Relaxed structures: Ge7Si4C3

One point defect at a time was put into Ge7Si4C3: Si vacancy (site 2 of 4); Si vacancy (site 4 of 4); Ge vacancy (site 2 of 7). The perfect cell has 42 atoms. Its lattice was held, and the atoms relaxed.

A neutral Si vacancy (site 2 of 4) in Ge7Si4C3 (R3m), 42-atom cell, relaxed in r2SCAN:
41
Lattice="0 -6.3022 0 -5.4579 3.1511 0 0 2.1007 -20.9672" pbc="T T T"
Ge 0 -4.202 -20.943
Ge -1.819 -1.05 -20.949
Ge -3.639 2.101 -20.943
Si 0 -4.202 -18.545
Si -1.819 -1.05 -18.547
Si -3.639 2.101 -18.545
Si -1.819 -3.151 -17.641
Si -3.639 0 -17.641
Si 0 0 -17.641
C -1.819 -3.151 -15.742
C -3.638 0 -15.742
C -0.001 0 -15.742
Ge -3.64 -2.1 -15.126
Ge -1.819 1.049 -15.126
Ge -5.457 1.051 -15.126
C -3.637 -2.102 -13.153
C -0.002 -2.102 -13.153
C -1.819 1.053 -13.153
Ge -0.006 -4.198 -12.537
Ge -1.819 -1.058 -12.537
Ge -3.632 2.104 -12.537
Ge -0.117 -4.133 -10.09
Ge -1.819 -1.186 -10.089
Ge -3.521 2.169 -10.09
Ge -3.639 0.001 -9.102
Ge 0 0.001 -9.102
Ge -1.819 -3.151 -8.675
Si -3.637 0 -6.699
Si -0.001 0 -6.699
Ge -3.285 -2.306 -5.947
Ge -0.354 -2.306 -5.947
Ge -1.819 1.463 -5.947
Ge -3.638 -2.102 -3.506
Ge -0.001 -2.102 -3.506
Ge -1.819 1.052 -3.506
Si -0.007 -4.197 -2.493
Si -1.819 -1.059 -2.493
Si -3.631 2.105 -2.493
C -5.447 -1.057 -0.608
C -1.819 -1.038 -0.609
C -3.649 2.094 -0.608

A neutral Si vacancy (site 2 of 4) in Ge7Si4C3 (R3m), 42-atom cell, relaxed in PBEsol:
41
Lattice="0 -6.2675 0 -5.4278 3.1337 0 0 2.0892 -21.0296" pbc="T T T"
Ge 0 -4.178 -21.013
Ge -1.809 -1.045 -21.018
Ge -3.618 2.09 -21.013
Si -0.001 -4.178 -18.606
Si -1.809 -1.045 -18.608
Si -3.618 2.09 -18.606
Si -1.809 -3.134 -17.674
Si -3.619 0 -17.679
Si 0 0 -17.679
C -1.809 -3.133 -15.774
C -3.618 0 -15.779
C 0 0 -15.779
Ge -3.622 -2.087 -15.168
Ge -5.424 1.047 -15.168
Ge -1.809 1.04 -15.168
C -3.62 -2.089 -13.189
C -5.426 1.045 -13.189
C -1.809 1.043 -13.189
Ge -0.011 -4.172 -12.579
Ge -1.809 -1.058 -12.58
Ge -3.607 2.096 -12.579
Ge -0.159 -4.087 -10.119
Ge -1.809 -1.228 -10.119
Ge -3.46 2.18 -10.119
Ge -3.618 -0.001 -9.13
Ge 0 -0.001 -9.13
Ge -1.809 -3.134 -8.57
Si -3.618 0 -6.726
Si -0.001 0 -6.726
Ge -3.245 -2.306 -5.999
Ge -0.373 -2.306 -5.999
Ge -1.809 1.479 -6
Ge -3.622 -2.087 -3.547
Ge -5.424 1.047 -3.547
Ge -1.809 1.041 -3.547
Si -0.011 -4.172 -2.493
Si -1.809 -1.057 -2.494
Si -3.608 2.096 -2.493
C -5.418 -1.05 -0.606
C -1.809 -1.034 -0.607
C -3.628 2.084 -0.606

A neutral Si vacancy (site 4 of 4) in Ge7Si4C3 (R3m), 42-atom cell, relaxed in r2SCAN:
41
Lattice="0 -6.3022 0 -5.4579 3.1511 0 0 2.1007 -20.9672" pbc="T T T"
Ge -1.82 -1.051 -20.946
Ge -3.638 2.1 -20.946
Ge 0 -4.203 -20.664
Si -1.821 -1.05 -18.534
Si -3.637 2.101 -18.534
Si -1.597 -3.277 -17.667
Si -3.861 -0.126 -17.667
Si 0 0.254 -17.668
C -1.784 -3.171 -15.782
C -3.674 -0.02 -15.782
C 0 0.041 -15.783
Ge -3.649 -2.095 -15.162
Ge 0 -2.111 -15.161
Ge -1.809 1.056 -15.162
C -3.631 -2.106 -13.176
C 0 -2.09 -13.176
C -1.827 1.046 -13.176
Ge 0 -4.199 -12.58
Ge -1.821 -1.051 -12.577
Ge -3.637 2.1 -12.577
Ge 0 -4.196 -10.137
Ge -1.824 -1.053 -10.138
Ge -3.634 2.098 -10.138
Ge -1.82 -3.151 -9.121
Ge -3.638 0 -9.121
Ge 0 -0.001 -9.143
Si 0 0 -6.78
Si -1.819 -3.151 -6.75
Si -3.639 0 -6.75
Ge -3.648 -2.107 -5.826
Ge 0 -2.09 -5.826
Ge -1.81 1.045 -5.826
Ge -3.642 -2.103 -3.413
Ge 0 -2.097 -3.412
Ge -1.816 1.048 -3.413
Si 0 -4.194 -2.424
Si -1.826 -1.055 -2.425
Si -3.632 2.096 -2.425
C 0 -4.099 -0.572
C -1.908 -1.102 -0.572
C -3.55 2.049 -0.572

A neutral Si vacancy (site 4 of 4) in Ge7Si4C3 (R3m), 42-atom cell, relaxed in PBEsol:
41
Lattice="0 -6.2675 0 -5.4278 3.1337 0 0 2.0892 -21.0296" pbc="T T T"
Ge -1.809 -1.045 -20.964
Ge -3.618 2.088 -20.964
Ge 0 -4.18 -20.671
Si -1.809 -1.045 -18.558
Si -3.619 2.089 -18.558
Si -1.515 -3.303 -17.744
Si -3.912 -0.17 -17.744
Si 0 0.341 -17.746
C -1.771 -3.155 -15.851
C -3.656 -0.021 -15.851
C 0 0.045 -15.853
Ge -3.621 -2.088 -15.248
Ge 0 -2.089 -15.248
Ge -1.807 1.045 -15.248
C -3.607 -2.096 -13.25
C 0 -2.074 -13.25
C -1.82 1.038 -13.25
Ge 0 -4.176 -12.676
Ge -1.811 -1.045 -12.663
Ge -3.617 2.088 -12.663
Ge 0 -4.17 -10.216
Ge -1.816 -1.048 -10.21
Ge -3.612 2.086 -10.21
Ge 0 0.002 -9.171
Ge -1.808 -3.134 -9.142
Ge -3.62 -0.001 -9.142
Si -1.809 -3.134 -6.771
Si -3.619 0 -6.771
Si 0 0 -6.808
Ge -3.63 -2.096 -5.817
Ge 0 -2.076 -5.817
Ge -1.798 1.038 -5.817
Ge -3.618 -2.09 -3.401
Ge 0 -2.09 -3.401
Ge -1.809 1.044 -3.401
Si 0 -4.176 -2.377
Si -1.811 -1.047 -2.377
Si -3.616 2.087 -2.377
C 0 -4.086 -0.527
C -1.89 -1.092 -0.527
C -3.538 2.042 -0.527

A neutral Ge vacancy (site 2 of 7) in Ge7Si4C3 (R3m), 42-atom cell, relaxed in r2SCAN:
41
Lattice="0 -6.3022 0 -5.4579 3.1511 0 0 2.1007 -20.9672" pbc="T T T"
Ge 0 2.091 -20.948
Si 0 -4.198 -18.55
Si -1.826 -1.059 -18.571
Si -3.631 2.093 -18.571
Si -1.822 -3.153 -17.659
Si -3.636 -0.002 -17.659
Si 0 -0.007 -17.676
C -1.822 -3.153 -15.756
C -3.636 -0.001 -15.756
C 0 -0.006 -15.767
Ge -3.638 -2.103 -15.151
Ge -1.82 1.048 -15.151
Ge 0 -2.102 -15.148
C -3.64 -2.102 -13.17
C 0 -2.101 -13.165
C -1.818 1.049 -13.17
Ge 0 -4.206 -12.564
Ge -1.822 -1.048 -12.562
Ge -3.636 2.103 -12.562
Ge 0 -4.207 -10.12
Ge -1.822 -1.043 -10.116
Ge -3.636 2.108 -10.116
Ge -1.81 -3.144 -9.075
Ge -3.648 0.007 -9.075
Ge 0 -0.005 -9.063
Si -1.694 -3.077 -6.701
Si 0 -0.136 -6.682
Si -3.763 0.075 -6.701
Ge -3.632 -2.095 -5.862
Ge -1.826 1.056 -5.862
Ge 0 -2.103 -5.389
Ge -3.578 -2.089 -3.415
Ge -1.88 1.062 -3.415
Si 0 -3.921 -2.526
Si -1.418 -1.189 -2.519
Si -4.04 1.962 -2.519
C -1.761 -1.071 -0.651
C -3.697 2.08 -0.651
C 0 -4.172 -0.65
Ge -1.818 -3.154 -0.015
Ge -3.64 -0.003 -0.015

A neutral Ge vacancy (site 2 of 7) in Ge7Si4C3 (R3m), 42-atom cell, relaxed in PBEsol:
41
Lattice="0 -6.2675 0 -5.4278 3.1337 0 0 2.0892 -21.0296" pbc="T T T"
Si 0 -4.169 -18.651
Si -1.818 -1.048 -18.648
Si -3.609 2.085 -18.648
Si -1.808 -3.133 -17.712
Si -3.62 0.001 -17.712
Si 0 0 -17.733
C -1.809 -3.133 -15.806
C -3.619 0 -15.806
C 0 0 -15.821
Ge -3.619 -2.089 -15.213
Ge 0 -2.089 -15.207
Ge -1.809 1.045 -15.213
C -3.62 -2.09 -13.224
C 0 -2.088 -13.212
C -1.808 1.044 -13.224
Ge 0 -4.187 -12.621
Ge -1.817 -1.041 -12.621
Ge -3.611 2.093 -12.621
Ge 0 -4.193 -10.16
Ge -1.823 -1.038 -10.161
Ge -3.605 2.096 -10.161
Ge -1.789 -3.122 -9.058
Ge -3.639 0.011 -9.058
Ge 0 -0.024 -9.061
Si -1.627 -3.029 -6.675
Si 0 -0.211 -6.678
Si -3.8 0.105 -6.675
Ge -3.62 -2.09 -5.861
Ge -1.808 1.044 -5.861
Ge 0 -2.088 -5.189
Ge -3.627 -2.091 -3.402
Ge -1.801 1.043 -3.402
Si 0 -3.733 -2.55
Si -1.444 -1.267 -2.551
Si -3.984 1.866 -2.551
C 0 -4.125 -0.673
C -1.768 -1.07 -0.673
C -3.66 2.064 -0.673
Ge 0 -6.261 -0.043
Ge -1.815 -3.136 -0.038
Ge -3.613 -0.002 -0.038
